Relaxed structures: Sc3Sn

In Sc3Sn, every Sn atom was replaced by Al or In. Each began in the structure of Sc3Sn, and the atoms and the lattice relaxed within its symmetry.

Sc3Sn (Pm-3m), relaxed in vdW-DF2 (VASP):
{"group": "Pm-3m", "cell": {"a": 4.567}, "sites": [["Sc", "3c", 0, 0.5, 0.5], ["Sn", "1a", 0, 0, 0]]}

Sc3Sn (Pm-3m), relaxed in HSEsol (our DFT code):
{"group": "Pm-3m", "cell": {"a": 4.476}, "sites": [["Sc", "3c", 0, 0.5, 0.5], ["Sn", "1a", 0, 0, 0]]}

Sc3Al (Pm-3m), relaxed in r2SCAN (our DFT code):
{"group": "Pm-3m", "cell": {"a": 4.426}, "sites": [["Al", "1a", 0, 0, 0], ["Sc", "3c", 0, 0.5, 0.5]]}

Sc3Al (Pm-3m), relaxed in vdW-DF2 (VASP):
{"group": "Pm-3m", "cell": {"a": 4.452}, "sites": [["Al", "1a", 0, 0, 0], ["Sc", "3c", 0, 0.5, 0.5]]}

Sc3Al (Pm-3m), relaxed in SCAN (GPAW):
{"group": "Pm-3m", "cell": {"a": 4.429}, "sites": [["Al", "1a", 0, 0, 0], ["Sc", "3c", 0, 0.5, 0.5]]}

Sc3Al (Pm-3m), relaxed in HSE06 (our DFT code):
{"group": "Pm-3m", "cell": {"a": 4.449}, "sites": [["Al", "1a", 0, 0, 0], ["Sc", "3c", 0, 0.5, 0.5]]}

Sc3Al (Pm-3m), relaxed in HSEsol (our DFT code):
{"group": "Pm-3m", "cell": {"a": 4.407}, "sites": [["Al", "1a", 0, 0, 0], ["Sc", "3c", 0, 0.5, 0.5]]}

Sc3In (Pm-3m), relaxed in r2SCAN (our DFT code):
{"group": "Pm-3m", "cell": {"a": 4.525}, "sites": [["In", "1a", 0, 0, 0], ["Sc", "3c", 0, 0.5, 0.5]]}

Sc3In (Pm-3m), relaxed in vdW-DF2 (VASP):
{"group": "Pm-3m", "cell": {"a": 4.578}, "sites": [["In", "1a", 0, 0, 0], ["Sc", "3c", 0, 0.5, 0.5]]}

Sc3In (Pm-3m), relaxed in LDA (GPAW):
{"group": "Pm-3m", "cell": {"a": 4.391}, "sites": [["In", "1a", 0, 0, 0], ["Sc", "3c", 0, 0.5, 0.5]]}

Sc3In (Pm-3m), relaxed in SCAN (GPAW):
{"group": "Pm-3m", "cell": {"a": 4.508}, "sites": [["In", "1a", 0, 0, 0], ["Sc", "3c", 0, 0.5, 0.5]]}

Sc3In (Pm-3m), relaxed in HSE06 (our DFT code):
{"group": "Pm-3m", "cell": {"a": 4.543}, "sites": [["In", "1a", 0, 0, 0], ["Sc", "3c", 0, 0.5, 0.5]]}

Sc3In (Pm-3m), relaxed in HSEsol (our DFT code):
{"group": "Pm-3m", "cell": {"a": 4.495}, "sites": [["In", "1a", 0, 0, 0], ["Sc", "3c", 0, 0.5, 0.5]]}

Sc3Al (Pm-3m), held on the lattice of Sc3Sn, relaxed in r2SCAN (our DFT code):
{"group": "Pm-3m", "cell": {"a": 4.509}, "sites": [["Al", "1a", 0, 0, 0], ["Sc", "3c", 0, 0.5, 0.5]]}

Sc3Al (Pm-3m), held on the lattice of Sc3Sn, relaxed in PBEsol (Quantum ESPRESSO):
{"group": "Pm-3m", "cell": {"a": 4.442}, "sites": [["Al", "1a", 0, 0, 0], ["Sc", "3c", 0, 0.5, 0.5]]}

Sc3Al (Pm-3m), held on the lattice of Sc3Sn, relaxed in vdW-DF2 (VASP):
{"group": "Pm-3m", "cell": {"a": 4.567}, "sites": [["Al", "1a", 0, 0, 0], ["Sc", "3c", 0, 0.5, 0.5]]}

Sc3Al (Pm-3m), held on the lattice of Sc3Sn, relaxed in SCAN (GPAW):
{"group": "Pm-3m", "cell": {"a": 4.498}, "sites": [["Al", "1a", 0, 0, 0], ["Sc", "3c", 0, 0.5, 0.5]]}

Sc3Al (Pm-3m), held on the lattice of Sc3Sn, relaxed in HSE06 (our DFT code):
{"group": "Pm-3m", "cell": {"a": 4.522}, "sites": [["Al", "1a", 0, 0, 0], ["Sc", "3c", 0, 0.5, 0.5]]}

Sc3Al (Pm-3m), held on the lattice of Sc3Sn, relaxed in HSEsol (our DFT code):
{"group": "Pm-3m", "cell": {"a": 4.476}, "sites": [["Al", "1a", 0, 0, 0], ["Sc", "3c", 0, 0.5, 0.5]]}

Sc3Al (Pm-3m), held on the lattice of Sc3Sn, relaxed in LDA (CP2K):
{"group": "Pm-3m", "cell": {"a": 4.389}, "sites": [["Al", "1a", 0, 0, 0], ["Sc", "3c", 0, 0.5, 0.5]]}
